Computed properties of AuIn3Sn4 (C2/m)

AuIn3Sn4 was modelled from AuCu3Sn4 (C2/m; itself made from SnCu by substitution) by replacing Cu by In.

Method
The DFT code relaxed the cell in PBE, with the DFT code's soft PAW datasets, plane waves to 420 eV, Gaussian smearing of 0.1 eV. A copy was also relaxed with the machine-learned potential MACE-MPA-0.

Computing times, on virtual CPUs of a shared Intel Xeon (Granite Rapids) server
Method | k-points | One run
PBE | 10×10×10 | 2.2 min on 6 CPUs
r2SCAN | 10×10×10 | 1.9 min on 6 CPUs
MACE-MPA-0 | n/a | under 1 s on 1 CPU
One run is the wall time to compute the 8-atom cell from scratch, at fixed geometry with those k-points, plus any analysis of its bands, orbitals and charges, which differs between methods.

A machine-learned potential finds that this structure, once disturbed, distorts and gains at least 43 meV per atom. The density of states is a broadened average over interpolated bands, and can be 20% or more from the value at the Fermi level itself.

Structure
The crystal is monoclinic (C2/m). Its primitive cell in POSCAR format:
AuIn3Sn4
1.0
0 4.3688 0
-2.5628 -2.1844 -7.4957
-7.1391 2.1844 -0.2798
In Sn Au
3 4 1
Direct
0 0 0
0.0583 0.8078 0.6911
0.9417 0.1922 0.3089
0.2899 0.6357 0.0559
0.6623 0.7411 0.4164
0.3377 0.2589 0.5836
0.7101 0.3643 0.9441
0 0.5 0.5

Properties
Property | PBE | MACE-MPA-0
Formation energy (eV/atom) | 0.028 | 0.022
Volume per atom (Å³) | 28.83 | 28.56
Density of states at E_F (states/eV per atom) | 0.47 | n/a

It has no band gap in PBE.

Stability
At 0 K, MACE-MPA-0 finds almost no stiffness against one strain. In PBE it is unstable against its elements.